Relaxed structures: Na2YInI6

One point defect at a time was put into Na2YInI6: Na vacancy (site 1 of 2); In-on-Na antisite (site 1 of 2); Na vacancy (site 2 of 2). The perfect cell has 30 atoms. Its lattice was held, and the atoms relaxed.

Na2YInI6 (R3), relaxed in PBEsol:
{"group": "R3", "cell": {"a": 7.948, "c": 21.784}, "sites": [["I", "9b", 0.0115, 0.3565, 0.4171], ["I", "9b", 0.0225, 0.6422, 0.2561], ["In", "3a", 0, 0, 0.1853], ["Na", "3a", 0, 0, 0.0003], ["Na", "3a", 0, 0, 0.4872], ["Y", "3a", 0, 0, 0.6748]]}

A neutral Na vacancy (site 1 of 2) in Na2YInI6 (R3), 30-atom cell, spin-polarized, relaxed in HSE06:
29
Lattice="-4.0491 7.0132 0 4.0491 7.0132 0 0 0 -22.2949" pbc="T T T"
I 1.266 2.616 -20.45
I -2.417 4.609 -20.45
I 1.151 6.802 -20.45
In 0 9.351 -19.394
Na 0 4.675 -18.153
I -1.512 7.238 -16.89
I 2.586 9.098 -16.89
I -1.074 11.717 -16.89
Y 0 0 -15.197
Na 0 9.351 -14.9
I 1.662 7.115 -13.32
I -2.767 9.03 -13.32
I 1.105 11.908 -13.32
In 0 4.675 -11.531
Na 0 0 -10.891
I -1.212 7.108 -9.264
I 2.548 9.423 -9.264
I -1.337 11.522 -9.264
Y 0 9.351 -7.579
Na 0 4.675 -7.324
I 1.105 7.217 -5.72
I -2.4 9.461 -5.72
I 1.295 11.375 -5.72
In 0 0 -3.807
Na 0 9.351 -3.417
I -1.294 2.462 -1.677
I 2.564 4.662 -1.677
I -1.27 6.903 -1.677
Y 0 4.675 -0.227

A neutral Na vacancy (site 1 of 2) in Na2YInI6 (R3), 30-atom cell, spin-polarized, relaxed in PBEsol:
29
Lattice="-3.9741 6.8834 0 3.9741 6.8834 0 0 0 -21.7836" pbc="T T T"
I 1.19 2.494 -20
I -2.409 4.606 -20
I 1.219 6.667 -20
In 0 9.178 -18.829
Na 0 4.589 -17.835
I -1.472 7.137 -16.561
I 2.503 8.924 -16.561
I -1.031 11.472 -16.561
Y 0 0 -14.866
Na 0 9.178 -14.533
I 1.598 6.914 -13.024
I -2.76 8.925 -13.024
I 1.161 11.694 -13.024
In 0 4.589 -11.188
Na 0 0 -10.671
I -1.184 6.965 -9.078
I 2.508 9.259 -9.078
I -1.324 11.31 -9.078
Y 0 9.178 -7.372
Na 0 4.589 -7.139
I 1.152 7.076 -5.564
I -2.397 9.231 -5.564
I 1.245 11.227 -5.564
In 0 0 -3.623
Na 0 9.178 -3.32
I -1.265 2.378 -1.648
I 2.547 4.599 -1.648
I -1.282 6.789 -1.648
Y 0 4.589 -0.175

A neutral Na vacancy (site 1 of 2) in Na2YInI6 (R3), 30-atom cell, spin-polarized, relaxed in r2SCAN:
29
Lattice="-4.0166 6.9569 0 4.0166 6.9569 0 0 0 -22.2288" pbc="T T T"
I 1.239 2.534 -20.408
I -2.442 4.617 -20.408
I 1.202 6.763 -20.408
In 0 9.276 -19.291
Na 0 4.638 -18.172
I -1.477 7.153 -16.839
I 2.577 9.058 -16.839
I -1.1 11.616 -16.839
Y 0 0 -15.133
Na 0 9.276 -14.871
I 1.617 7.06 -13.261
I -2.727 8.984 -13.261
I 1.111 11.784 -13.261
In 0 4.638 -11.462
Na 0 0 -10.888
I -1.23 7.046 -9.241
I 2.546 9.325 -9.241
I -1.316 11.456 -9.241
Y 0 9.276 -7.538
Na 0 4.638 -7.333
I 1.107 7.128 -5.686
I -2.414 9.391 -5.686
I 1.307 11.308 -5.686
In 0 0 -3.78
Na 0 9.276 -3.42
I -1.3 2.419 -1.679
I 2.572 4.622 -1.679
I -1.272 6.873 -1.679
Y 0 4.638 -0.224

A neutral In-on-Na antisite (site 1 of 2) in Na2YInI6 (R3), 30-atom cell, relaxed in HSE06:
30
Lattice="-4.0491 7.0132 0 4.0491 7.0132 0 0 0 -22.2949" pbc="T T T"
I 1.029 2.538 -20.543
I -2.366 4.853 -20.543
I 1.337 6.635 -20.543
In 0 9.351 -19.014
Na 0 4.675 -18.22
I -1.497 7.083 -16.669
I 2.713 9.189 -16.669
I -1.216 11.781 -16.669
Y 0 0 -15.032
Na 0 9.351 -14.837
I 1.67 7.22 -13.144
I -2.68 8.97 -13.144
I 1.01 11.863 -13.144
In 0 4.675 -11.63
Na 0 0 -10.826
I -1.191 7.085 -9.277
I 2.558 9.453 -9.277
I -1.367 11.516 -9.277
Y 0 9.351 -7.664
Na 0 4.675 -7.369
I 1.167 7.233 -5.795
I -2.418 9.4 -5.795
I 1.251 11.42 -5.795
In 0 0 -3.962
Na 0 9.351 -3.594
I -1.4 2.646 -1.881
I 2.457 4.478 -1.881
I -1.057 6.902 -1.881
In 0 0 -0.158
Y 0 4.675 -0.163

A neutral In-on-Na antisite (site 1 of 2) in Na2YInI6 (R3), 30-atom cell, relaxed in PBEsol:
30
Lattice="-3.9741 6.8834 0 3.9741 6.8834 0 0 0 -21.7836" pbc="T T T"
I 1.01 2.432 -20.058
I -2.372 4.793 -20.058
I 1.363 6.541 -20.058
In 0 9.178 -18.559
Na 0 4.589 -17.818
I -1.467 6.974 -16.334
I 2.642 9.01 -16.334
I -1.175 11.55 -16.334
Y 0 0 -14.674
Na 0 9.178 -14.522
I 1.611 7.087 -12.812
I -2.616 8.828 -12.812
I 1.005 11.619 -12.812
In 0 4.589 -11.341
Na 0 0 -10.56
I -1.139 6.929 -9.104
I 2.517 9.316 -9.104
I -1.378 11.289 -9.104
Y 0 9.178 -7.483
Na 0 4.589 -7.165
I 1.238 7.101 -5.657
I -2.418 9.144 -5.657
I 1.179 11.289 -5.657
In 0 0 -3.734
Na 0 9.178 -3.558
I -1.394 2.597 -1.846
I 2.422 4.378 -1.846
I -1.028 6.792 -1.846
In 0 0 -0.207
Y 0 4.589 -0.129

A neutral In-on-Na antisite (site 1 of 2) in Na2YInI6 (R3), 30-atom cell, relaxed in r2SCAN:
30
Lattice="-4.0166 6.9569 0 4.0166 6.9569 0 0 0 -22.2288" pbc="T T T"
I 1.001 2.462 -20.466
I -2.385 4.859 -20.466
I 1.384 6.593 -20.466
In 0 9.276 -18.958
Na 0 4.638 -18.196
I -1.465 7.008 -16.627
I 2.697 9.141 -16.627
I -1.232 11.679 -16.627
Y 0 0 -14.975
Na 0 9.276 -14.827
I 1.629 7.183 -13.085
I -2.627 8.911 -13.085
I 0.998 11.733 -13.085
In 0 4.638 -11.593
Na 0 0 -10.807
I -1.195 7.016 -9.261
I 2.554 9.371 -9.261
I -1.359 11.441 -9.261
Y 0 9.276 -7.636
Na 0 4.638 -7.355
I 1.203 7.154 -5.772
I -2.439 9.295 -5.772
I 1.236 11.379 -5.772
In 0 0 -3.868
Na 0 9.276 -3.638
I -1.449 2.651 -1.869
I 2.445 4.377 -1.869
I -0.996 6.886 -1.869
In 0 0 -0.225
Y 0 4.638 -0.143

A neutral Na vacancy (site 2 of 2) in Na2YInI6 (R3), 30-atom cell, spin-polarized, relaxed in HSE06:
29
Lattice="-4.0491 7.0132 0 4.0491 7.0132 0 0 0 -22.2949" pbc="T T T"
Na 0 0 -22.271
I 1.015 2.519 -20.543
I -2.374 4.875 -20.543
I 1.36 6.632 -20.543
In 0 9.351 -18.964
Na 0 4.675 -18.148
I -1.526 7.147 -16.523
I 2.672 9.132 -16.523
I -1.146 11.775 -16.523
Y 0 0 -14.846
Na 0 9.351 -14.622
I 1.183 2.205 -13.055
I -2.731 4.886 -13.055
I 1.548 6.935 -13.055
In 0 4.675 -11.479
I -1.478 2.588 -9.511
I 2.547 4.439 -9.511
I -1.069 7 -9.511
Y 0 9.351 -7.9
Na 0 4.675 -7.451
I 1.15 7.274 -5.954
I -2.374 9.394 -5.954
I 1.224 11.385 -5.954
In 0 0 -4.194
Na 0 9.351 -3.582
I -1.243 2.45 -1.817
I 2.549 4.712 -1.817
I -1.306 6.865 -1.817
Y 0 4.675 -0.161

A neutral Na vacancy (site 2 of 2) in Na2YInI6 (R3), 30-atom cell, spin-polarized, relaxed in PBEsol:
29
Lattice="-3.9741 6.8834 0 3.9741 6.8834 0 0 0 -21.7836" pbc="T T T"
Na 0 0 -21.775
I 1.039 2.456 -20.054
I -2.366 4.755 -20.054
I 1.327 6.555 -20.054
In 0 9.178 -18.464
Na 0 4.589 -17.752
I -1.485 7.016 -16.191
I 2.615 8.972 -16.191
I -1.129 11.545 -16.191
Y 0 0 -14.501
Na 0 9.178 -14.309
I 1.194 2.138 -12.717
I -2.72 4.781 -12.717
I 1.526 6.848 -12.717
In 0 4.589 -11.196
I -1.43 2.478 -9.31
I 2.543 4.406 -9.31
I -1.113 6.883 -9.31
Y 0 9.178 -7.71
Na 0 4.589 -7.292
I 1.175 7.125 -5.8
I -2.366 9.186 -5.8
I 1.19 11.222 -5.8
In 0 0 -4.034
Na 0 9.178 -3.515
I -1.214 2.391 -1.814
I 2.511 4.637 -1.814
I -1.297 6.739 -1.814
Y 0 4.589 -0.149

A neutral Na vacancy (site 2 of 2) in Na2YInI6 (R3), 30-atom cell, spin-polarized, relaxed in r2SCAN:
29
Lattice="-4.0166 6.9569 0 4.0166 6.9569 0 0 0 -22.2288" pbc="T T T"
I 1.014 2.466 -20.471
I -2.388 4.846 -20.471
I 1.374 6.602 -20.471
In 0 9.276 -18.896
Na 0 4.638 -18.125
I -1.494 7.063 -16.494
I 2.663 9.089 -16.494
I -1.169 11.676 -16.494
Y 0 0 -14.801
Na 0 9.276 -14.62
I 1.21 2.188 -13.002
I -2.727 4.814 -13.002
I 1.516 6.911 -13.002
In 0 4.638 -11.428
I -1.437 2.506 -9.474
I 2.565 4.459 -9.474
I -1.128 6.948 -9.474
Y 0 9.276 -7.861
Na 0 4.638 -7.451
I 1.153 7.183 -5.917
I -2.389 9.324 -5.917
I 1.236 11.321 -5.917
In 0 0 -4.154
Na 0 9.276 -3.589
I -1.265 2.427 -1.821
I 2.547 4.648 -1.821
I -1.283 6.839 -1.821
Y 0 4.638 -0.152
Na 0 0 -0.015
